Relaxed structures: TaMo7

In TaMo7, every Mo atom was replaced by Nb or W. Each began in the structure of TaMo7, and the atoms and the lattice relaxed within its symmetry.

TaMo7 (Immm), relaxed in PBEsol:
{"group": "Immm", "cell": {"a": 3.146, "b": 4.45, "c": 17.808}, "sites": [["Mo", "2c", 0, 0, 0.5], ["Mo", "4i", 0, 0, 0.2496], ["Mo", "4j", 0, 0.5, 0.1256], ["Mo", "4j", 0, 0.5, 0.3723], ["Ta", "2a", 0, 0, 0]]}

TaMo7 (Immm), relaxed in HSE06:
{"group": "Immm", "cell": {"a": 3.156, "b": 4.453, "c": 17.872}, "sites": [["Mo", "2c", 0, 0, 0.5], ["Mo", "4i", 0, 0, 0.2495], ["Mo", "4j", 0, 0.5, 0.1254], ["Mo", "4j", 0, 0.5, 0.3715], ["Ta", "2a", 0, 0, 0]]}

TaNb7 (Immm), relaxed in PBEsol:
{"group": "Immm", "cell": {"a": 3.273, "b": 4.632, "c": 18.502}, "sites": [["Nb", "2c", 0, 0, 0.5], ["Nb", "4i", 0, 0, 0.2505], ["Nb", "4j", 0, 0.5, 0.1242], ["Nb", "4j", 0, 0.5, 0.3744], ["Ta", "2a", 0, 0, 0]]}

TaNb7 (Immm), relaxed in HSE06:
{"group": "Immm", "cell": {"a": 3.294, "b": 4.642, "c": 18.697}, "sites": [["Nb", "2c", 0, 0, 0.5], ["Nb", "4i", 0, 0, 0.2509], ["Nb", "4j", 0, 0.5, 0.1238], ["Nb", "4j", 0, 0.5, 0.3741], ["Ta", "2a", 0, 0, 0]]}

TaW7 (Immm), relaxed in PBEsol:
{"group": "Immm", "cell": {"a": 3.168, "b": 4.478, "c": 17.921}, "sites": [["Ta", "2a", 0, 0, 0], ["W", "2c", 0, 0, 0.5], ["W", "4i", 0, 0, 0.2497], ["W", "4j", 0, 0.5, 0.1254], ["W", "4j", 0, 0.5, 0.3728]]}

TaW7 (Immm), relaxed in HSE06:
{"group": "Immm", "cell": {"a": 3.175, "b": 4.491, "c": 18.002}, "sites": [["Ta", "2a", 0, 0, 0], ["W", "2c", 0, 0, 0.5], ["W", "4i", 0, 0, 0.2497], ["W", "4j", 0, 0.5, 0.1253], ["W", "4j", 0, 0.5, 0.3724]]}

TaNb7 (Immm), held on the lattice of TaMo7, relaxed in r2SCAN:
{"group": "Immm", "cell": {"a": 3.167, "b": 4.478, "c": 17.93}, "sites": [["Nb", "2c", 0, 0, 0.5], ["Nb", "4i", 0, 0, 0.2506], ["Nb", "4j", 0, 0.5, 0.1242], ["Nb", "4j", 0, 0.5, 0.3741], ["Ta", "2a", 0, 0, 0]]}

TaNb7 (Immm), held on the lattice of TaMo7, relaxed in PBEsol:
{"group": "Immm", "cell": {"a": 3.146, "b": 4.45, "c": 17.807}, "sites": [["Nb", "2c", 0, 0, 0.5], ["Nb", "4i", 0, 0, 0.2506], ["Nb", "4j", 0, 0.5, 0.1244], ["Nb", "4j", 0, 0.5, 0.3741], ["Ta", "2a", 0, 0, 0]]}

TaNb7 (Immm), held on the lattice of TaMo7, relaxed in HSE06:
{"group": "Immm", "cell": {"a": 3.155, "b": 4.453, "c": 17.873}, "sites": [["Nb", "2c", 0, 0, 0.5], ["Nb", "4i", 0, 0, 0.2509], ["Nb", "4j", 0, 0.5, 0.124], ["Nb", "4j", 0, 0.5, 0.3737], ["Ta", "2a", 0, 0, 0]]}
